Relaxed structures: Ti2NbTa2C5

The amount of Hf in Ti2NbTa2C5 was varied, by putting it in place of one Ta atom (site 2 of 2) in cells of 30 and 20 atoms. In each cell the atoms and the lattice relaxed.

Ti2NbTa2C5 (R3m), relaxed in PBEsol (VASP):
{"group": "R3m", "cell": {"a": 3.108, "c": 37.942}, "sites": [["C", "3a", 0, 0, 0.2018], ["C", "3a", 0, 0, 0.3995], ["C", "3a", 0, 0, 0.5999], ["C", "3a", 0, 0, 0.8008], ["C", "3a", 0, 0, 0.9979], ["Nb", "3a", 0, 0, 0.6984], ["Ta", "3a", 0, 0, 0.0999], ["Ta", "3a", 0, 0, 0.5017], ["Ti", "3a", 0, 0, 0.2987], ["Ti", "3a", 0, 0, 0.9014]]}

Ti2NbTa2C5 (R3m), relaxed in revTPSS (VASP):
{"group": "R3m", "cell": {"a": 3.12, "c": 38.126}, "sites": [["C", "3a", 0, 0, 0.0019], ["C", "3a", 0, 0, 0.1993], ["C", "3a", 0, 0, 0.4001], ["C", "3a", 0, 0, 0.6003], ["C", "3a", 0, 0, 0.7985], ["Nb", "3a", 0, 0, 0.3014], ["Ta", "3a", 0, 0, 0.4986], ["Ta", "3a", 0, 0, 0.9001], ["Ti", "3a", 0, 0, 0.0988], ["Ti", "3a", 0, 0, 0.7012]]}

Hf substituting for Ta (site 2 of 2) in Ti2NbTa2C5 (R3m), 16.7% Hf, relaxed in PBEsol (VASP):
30
Lattice="0 -5.3968 0.0004 -4.6738 2.6984 -0.0008 1.5562 -0.8985 -12.6701" pbc="T T T"
C -0.002 -3.597 -12.593
C -1.559 -0.899 -12.594
C -3.118 1.8 -12.594
Ti -0.001 -5.395 -11.358
Ti -1.56 -2.698 -11.359
Ti -3.117 0 -11.355
C -3.117 -1.798 -10.143
C -0.001 -1.798 -10.146
C -1.56 0.9 -10.143
Ti -0.001 -3.594 -8.937
Ti -1.555 -0.901 -8.937
Ti -3.12 1.798 -8.938
C -0.001 -5.37 -7.686
C -1.582 -2.711 -7.686
C -3.094 -0.013 -7.686
Ta -3.117 -1.798 -6.408
Hf -0.001 -1.799 -6.402
Ta -1.559 0.9 -6.408
C -3.102 -3.589 -5.077
C -0.001 -3.614 -5.077
C -1.573 -0.891 -5.077
Ta -1.55 -2.693 -3.779
Ta -3.125 0.005 -3.779
Ta -0.001 -0.009 -3.779
C -3.116 -1.799 -2.509
C 0 -1.799 -2.496
C -1.558 0.9 -2.509
Nb 0 -3.594 -1.203
Nb -1.554 -0.902 -1.204
Nb -3.12 1.797 -1.203

Hf substituting for Ta (site 2 of 2) in Ti2NbTa2C5 (R3m), 25% Hf, relaxed in PBEsol (VASP):
20
Lattice="-1.5599 2.7019 0 1.5599 2.7019 0 0 -1.8013 -25.3779" pbc="T T T"
C 0 3.603 -25.338
Ti 0 1.801 -24.103
C 0 0 -22.89
Ti 0 3.603 -21.682
C 0 1.801 -20.441
Hf 0 0 -19.115
C 0 3.603 -17.71
Ta 0 1.801 -16.431
C 0 0 -15.156
Nb 0 3.603 -13.857
C 0 1.801 -12.576
Ti 0 0 -11.338
C 0 3.603 -10.129
Ti 0 1.801 -8.917
C 0 0 -7.672
Ta 0 3.603 -6.409
C 0 1.801 -5.111
Ta 0 0 -3.818
C 0 3.603 -2.54
Nb 0 1.801 -1.233
